Relaxed structures: TiB

The amount of Hf in TiB was varied, by putting it in place of one Ti atom in cells of 32, 16 and 8 atoms. In each cell the atoms and the lattice relaxed.

TiB (Pnma), relaxed in SCAN (VASP):
{"group": "Pnma", "cell": {"a": 6.096, "b": 3.039, "c": 4.551}, "sites": [["B", "4c", 0.0304, 0.25, 0.5993], ["Ti", "4c", 0.1772, 0.25, 0.122]]}

Hf substituting for Ti in TiB (Pnma), 6.25% Hf, relaxed in PBEsol (VASP):
32
Lattice="-6.0998 0 -4.5631 6.0836 0 -4.5416 -0.0081 -6.0918 -4.5524" pbc="T T T"
B 0.159 -5.33 -10.93
Ti -1.098 -3.792 -9.678
B -2.89 -5.33 -9.61
B 3.202 -5.33 -9.53
B -3.26 -3.79 -8.688
Ti -5.024 -5.33 -8.56
B 2.843 -3.807 -8.637
Ti 1.066 -5.33 -8.538
Ti 1.066 -2.286 -8.549
Hf -1.995 -5.33 -7.371
Ti 4.111 -5.33 -7.377
Ti -1.976 -2.28 -7.393
Ti 4.116 -2.288 -7.382
B -0.169 -3.793 -7.268
B 5.895 -3.81 -7.275
B -0.197 -0.759 -7.285
B -5.917 -2.289 -6.385
B 0.174 -2.28 -6.374
B 0.209 -5.33 -6.348
Ti -4.161 -3.804 -6.265
Ti 1.959 -3.8 -6.275
Ti -4.133 -0.769 -6.286
Ti 1.931 -0.765 -6.254
Ti -1.08 -3.794 -5.091
Ti -1.09 -0.777 -5.125
Ti 5.012 -0.775 -5.08
B -2.872 -2.293 -5.018
B 3.219 -2.276 -5.008
B -3.252 -0.779 -4.136
B 2.851 -0.762 -4.085
Ti 1.074 -2.283 -3.997
B -0.161 -0.776 -2.715

Hf substituting for Ti in TiB (Pnma), 12.5% Hf, relaxed in PBEsol (VASP):
16
Lattice="0.016 3.0571 4.5785 0.016 -3.0571 4.5785 6.1218 0 0.0213" pbc="T T T"
Hf 4.136 0.764 1.756
B 5.971 -0.78 1.867
B 0.224 0.764 2.766
Ti 1.968 -0.779 2.865
Ti 5.061 -0.765 4.04
Ti 5.061 2.294 4.04
B 3.247 -2.293 4.091
B 3.247 0.764 4.143
B 2.876 -0.748 5.02
B 2.876 2.276 5.02
Ti 1.106 -2.293 5.143
Ti 1.104 0.764 5.142
Ti 4.17 0.764 6.318
B 5.987 -0.748 6.446
B 0.212 0.764 7.325
Ti 1.984 -0.75 7.443

Hf substituting for Ti in TiB (Pnma), 25% Hf, relaxed in PBEsol (VASP):
8
Lattice="0 3.0812 0 0.0297 0 4.6288 6.1759 0 0.0395" pbc="T T T"
B 2.871 2.311 0.43
Ti 1.103 0.77 0.576
Hf 4.181 0.77 1.78
B 6.053 2.311 1.923
B 0.235 0.77 2.793
Ti 1.978 2.311 2.913
Ti 5.127 2.311 4.097
B 3.273 0.77 4.161

Hf substituting for Ti in TiB (Pnma), 25% Hf, relaxed in PBE (GPAW):
8
Lattice="0 3.1012 0 0.0303 0 4.6789 6.2343 0 0.0403" pbc="T T T"
B 2.904 2.326 0.424
Ti 1.114 0.775 0.586
Hf 4.219 0.775 1.798
B 6.113 2.326 1.954
B 0.234 0.775 2.815
Ti 1.995 2.326 2.949
Ti 5.178 2.326 4.139
B 3.301 0.775 4.212

Hf substituting for Ti in TiB (Pnma), 25% Hf, relaxed in SCAN (VASP):
8
Lattice="0 3.0823 0 0.0272 0 4.6434 6.2053 0 0.0361" pbc="T T T"
B 2.888 2.312 0.431
Ti 1.109 0.771 0.581
Hf 4.2 0.771 1.783
B 6.075 2.312 1.925
B 0.231 0.771 2.798
Ti 1.989 2.312 2.915
Ti 5.152 2.312 4.11
B 3.287 0.771 4.176
